CoCuAl4 (C2/m)

CoCuAl4 was modelled from RuCuAl4 (C2/m; itself made from RuAl2 by substitution) by replacing Ru by Co.

How was it computed?
Structure relaxed by r2SCAN in the program VASP. Also run on that structure: the hybrid HSE06 (VASP) and the hybrid HSE12s (VASP). Relaxed separately: the machine-learned potential MACE-MPA-0.

Computing times, on virtual CPUs of a shared AMD EPYC server
Method | k-points | One run
r2SCAN (VASP) | 12×12×6 | not given
r2SCAN (GPAW) | 12×12×6 | 5.6 min on 8 CPUs
HSE06 (VASP) | 10×10×6 | not given
HSE12s (VASP) | 10×10×6 | not given
MACE-MPA-0 | n/a | under 1 s on 1 CPU
PBEsol+DMFT (w2dynamics) | 10×10×6 | not given
One run is the wall time to compute the 6-atom cell from scratch, at fixed geometry with those k-points, plus any analysis of its bands, orbitals and charges, which differs between methods. HSE06 (VASP) takes its exact exchange from every second k-point along each axis. DMFT's k-points and times are for primitive cells, which can have fewer atoms, and one run covers its bands and all the iterations of its loop.

The properties listed below are for a state with no moment on Co. HSE06 tends to make a metal's bands too wide and its moments too large, so a GGA is often nearer to measurement. HSE12s tends to make a metal's bands too wide and its moments too large, so a GGA is often nearer to measurement. HSE12s is a refit of the screened hybrid HSE06, with more exact exchange of half the range. The density of states is a broadened average over interpolated bands, and can be 20% or more from the value at the Fermi level itself.

Where are the atoms?
data_CoCuAl4
_symmetry_space_group_name_H-M 'C2/m'
_symmetry_Int_Tables_number 12
_cell_length_a 8.455
_cell_length_b 3.477
_cell_length_c 5.776
_cell_angle_alpha 90
_cell_angle_beta 109.98
_cell_angle_gamma 90
loop_
_atom_site_label
_atom_site_fract_x
_atom_site_fract_y
_atom_site_fract_z
Al1 0.6614 0 0.3368
Al2 0.342 0 0.1779
Cu1 0 0 0
Co1 0 0 0.5

What does the calculation predict?
Property | Method and value
Formation energy (eV/atom) | r2SCAN gives −0.198, MACE-MPA-0 gives −0.219
Volume per atom (Å³) | r2SCAN gives 13.30, MACE-MPA-0 gives 13.51
Bulk modulus (GPa) | MACE-MPA-0 gives 125
Density of states at E_F (states/eV per atom) | r2SCAN gives 0.30, HSE06 gives 0.21, HSE12s gives 0.21

It has no band gap in r2SCAN. It has none in HSE06 or HSE12s either. Dynamical mean-field theory (PBEsol+DMFT in w2dynamics; U = 7.3 eV and J = 0.88 eV on Co d) describes the paramagnet at 600 K. Such results depend on U and J. The paramagnet is a Fermi liquid. It has a mass enhancement of 1.1 and no large unscreened d moment.

What is known of its stability?
At 0 K, MACE-MPA-0 finds no imaginary vibration in a supercell of 48 atoms.